Crystal record: Cr2BiCo3O8 (R-3m)

The starting structure is that of Co5SbO8 (R-3m), with the Co on one of its sites replaced by Cr, and Sb replaced by Bi.

VASP relaxed the atoms and the lattice in PBE+U, with PBE PAW potentials (O, Cr_pv, Co, Bi), a 520 eV cutoff, Gaussian smearing of 0.05 eV, U = 3.7 eV on Cr d, U = 3.32 eV on Co d and 5×5×5 k-points along the computed cell's own vectors. r2SCAN was run once at that geometry, with no U, from the same starting spins. Its potential for Cr has the 3p shell in the core. The spins are collinear and spin–orbit coupling is left out, so no moment has an orbital part. An atom's moment is the part within a sphere round it, so the atoms' moments needn't add up to the cell's. In a test, such moments on V to Ni lay typically 0.2 to 0.4 μB from measured ordered moments. In a test, a search of spin orders like the one below ended with antiparallel spins for three in four known antiferromagnets, and with parallel ones for seven in eight ferromagnets.

Computing times, on virtual CPUs of a shared Intel Xeon server
Method | k-points | Work | Runs | Total CPU time
PBE+U (VASP) | 5×5×5 | 1 cell of 14 atoms, relaxed | 21 | 20 h
r2SCAN (VASP) | 5×5×5 | 1 cell of 14 atoms, fixed geometry | 1 | 73 min
A total includes any relaxation, mostly from another method's geometry, and further runs for band edges, spin states, other properties or references, whose cells and meshes can differ.

In a metal, r2SCAN tends to overstate moments. The PBE+U formation energy is against the pure elements, each relaxed by the same method but with no U on Cr or Co. It includes the fitted corrections of Wang et al. (2021) that the Materials Project uses: −0.687 eV for each O, −1.999 eV for each Cr and −1.638 eV for each Co. In a test on known compounds, such values lay typically 0.05 eV per atom from measured enthalpies, and over 0.18 in one case of ten. It doesn't show whether the crystal is stable against other compounds.

Property | Method and value
Net spin moment of the 14-atom cell | PBE+U gives 4.00 μB, r2SCAN gives 4.00 μB
Formation energy | PBE+U gives −1.488 eV/atom
Volume | PBE+U gives 11.94 Å³ per atom

In PBE+U the state given has antiparallel spins that don't cancel, and no gap or one of under 0.1 eV. Its spins started with sizes of 4 μB on Cr and 4 μB on Co. The crystal was first relaxed from a start with parallel spins, and two other patterns of signs were then tried at that geometry. The lower lay 11 meV per atom of Co or Cr below the first state, so it was relaxed in its turn and is the one given. The first had parallel spins, with a net moment of 14.00 μB for this cell. An order that wasn't tried may lie lower. The same was done from low starting moments on Co, which ended 126 meV per atom higher, with up to 1.0 μB on Co. The relaxation kept the symmetry of the atoms and their starting spins. Any distortions of under 0.02 Å were then averaged out.

The crystal is trigonal, R-3m (No. 166, hexagonal axes), with a = 6.105 Å, c = 15.539 Å. These and the sites are of the conventional cell, and the computed one has 14 atoms.

Element | Site | Position | Spin moment in PBE+U (μB) | Spin moment in r2SCAN (μB)
O | 18h | 0.1696, 0.3392, 0.0912 | 0.14 | 0.13
O | 6c | 0, 0, 0.2467 | 0.14 | 0.18
Cr | 6c | 0, 0, 0.3734 | −2.65 | −2.50
Co | 9d | 0, 1/2, 1/2 | 2.70 | 2.66
Bi | 3a | 0, 0, 0 | 0.03 | −0.02